Computed properties of Cd5MgTe5S (Cm)

This crystal was built from Ca5MgS6 (C2/m) by replacing 83.3% of the S by Te in an ordered pattern, then replacing Ca by Cd.

How was it computed?
The geometry is from r2SCAN (VASP, 520 eV cutoff) under symmetry constraints. Single-point runs followed with the hybrid HSE06 (VASP). Values from PBEsol (VASP) follow a separate relaxation.

Computing times, on virtual CPUs of a shared Intel Xeon server
Method | k-points | One run
r2SCAN (VASP) | 4×4×4 | not given
r2SCAN (GPAW) | 4×4×4 | 5.4 min on 8 CPUs
PBEsol (VASP) | 4×4×4 | not given
r2SCANh (VASP) | 2×2×2 | not given
HSE06 (VASP) | 2×2×2 | not given
One run is the wall time to compute the 12-atom cell from scratch, at fixed geometry with those k-points, plus any analysis of its bands, orbitals and charges, which differs between methods.

A machine-learned potential finds that this structure, once disturbed, distorts and gains at least 46 meV per atom. Spin-orbit coupling is left out of the properties listed below, though the crystal holds Te. The formation energy's elemental references include the S8 molecule.

Where are the atoms?
The crystal is monoclinic (Cm). Its primitive cell in extended XYZ format, in Å:
12
Lattice="1.2818 -6.3186 3.5198 1.2818 6.3186 3.5198 -7.3957 0 -0.0275" pbc="T T T"
Mg -2.518 0 3.311
S -4.636 0 1.985
Te 0.072 0 4.98
Te -3.485 -2.066 5.535
Te -1.28 2.107 1.698
Te -1.28 -2.107 1.698
Te -3.485 2.066 5.535
Cd 2.299 0 6.966
Cd -6.082 -1.955 3.225
Cd -6.082 1.955 3.225
Cd -2.466 -4.338 3.71
Cd -2.466 4.338 3.71

Mg has 1 S at 2.50 and 5 Te at 2.93 to 3.19 Å.

What does the calculation predict?
Band gap (eV): r2SCAN gives 0.10, HSE06 gives 0.34, PBEsol gives 0.00
Formation energy (eV/atom): r2SCAN gives −0.531, PBEsol gives −0.379
Volume per atom (Å³): r2SCAN gives 27.38, PBEsol gives 26.04

What is known of its stability?
At 0 K, the machine-learned potential PET-OMat-S+D3(BJ) finds no imaginary vibration at the zone centre.